Tetragonal MnRuGa3 from first principles

The starting structure is that of Ru2Sn3 (P-4c2), with the Ru on one of its sites replaced by Mn, and Sn replaced by Ga.

Method
VASP relaxed the atoms and the lattice in PBE, with PBE PAW potentials (Mn_pv, Ga_d, Ru_pv), a 520 eV cutoff, Gaussian smearing of 0.1 eV and 5×5×3 k-points along the computed cell's own vectors. The spins are collinear and spin–orbit coupling is left out, so no moment has an orbital part. An atom's moment is the part within a sphere round it, so the atoms' moments needn't add up to the cell's. In a test, such moments on V to Ni lay typically 0.2 to 0.4 μB from measured ordered moments. In a test, a search of spin orders like the one below ended with antiparallel spins for three in four known antiferromagnets, and with parallel ones for seven in eight ferromagnets.

Computing times, on virtual CPUs of a shared server
Method | k-points | Work | Runs | Total CPU time
PBE (VASP) | 5×5×3 | 1 cell of 20 atoms, relaxed | 7 | 4.4 h
A total includes any relaxation, mostly from another method's geometry, and further runs for band edges, spin states, other properties or references, whose cells and meshes can differ.

A machine-learned potential finds that the relaxed structure, once disturbed, distorts and gains about 71 meV per atom or more. The PBE formation energy is against the pure elements, each relaxed by the same method, and has no fitted corrections. In a test on known compounds, such values lay typically 0.05 eV per atom from measured enthalpies, and over 0.18 in one case of ten. It doesn't show whether the crystal is stable against other compounds.

Structure
The crystal is tetragonal (P-4c2). Its 20-atom cell in extended XYZ format, in Å:
20
Lattice="5.7773 0 0 0 5.7773 0 0 0 9.6715" pbc="T T T"
Mn 2.889 0 1.209
Mn 0 2.889 8.462
Mn 0 2.889 3.627
Mn 2.889 0 6.045
Ga 1.185 2.022 0.906
Ga 2.022 1.185 3.93
Ga 2.022 4.592 8.765
Ga 3.755 1.185 8.765
Ga 1.185 3.755 5.742
Ga 4.791 4.791 7.254
Ga 3.755 4.592 3.93
Ga 0.987 4.791 2.418
Ga 4.791 0.987 2.418
Ga 4.592 2.022 5.742
Ga 4.592 3.755 0.906
Ga 0.987 0.987 7.254
Ru 0 0 4.836
Ru 0 0 0
Ru 2.889 2.889 2.418
Ru 2.889 2.889 7.254

Spin moments in μB, in the same order of atoms:
PBE: 3.21 3.21 3.21 3.21 −0.01 −0.01 −0.01 −0.01 −0.01 −0.04 −0.01 −0.04 −0.04 −0.01 −0.01 −0.04 0.18 0.18 0.23 0.23

Results
Net spin moment of the 20-atom cell: PBE gives 14.10 μB
Formation energy: PBE gives −0.006 eV/atom
Volume: PBE gives 16.14 Å³ per atom

In PBE the state given has parallel spins, and no gap or one of under 0.1 eV. Its spins started with sizes of 4 μB on Mn. The crystal was first relaxed from a start with parallel spins, and two other patterns of signs were then tried at that geometry. The first state is the one given. The nearest other had antiparallel spins that don't cancel, with a net moment of 6.73 μB for this cell, and lay 44 meV per atom of Mn above it. An order that wasn't tried may lie lower. The relaxation kept the symmetry of the atoms and their starting spins. Any distortions of under 0.02 Å were then averaged out.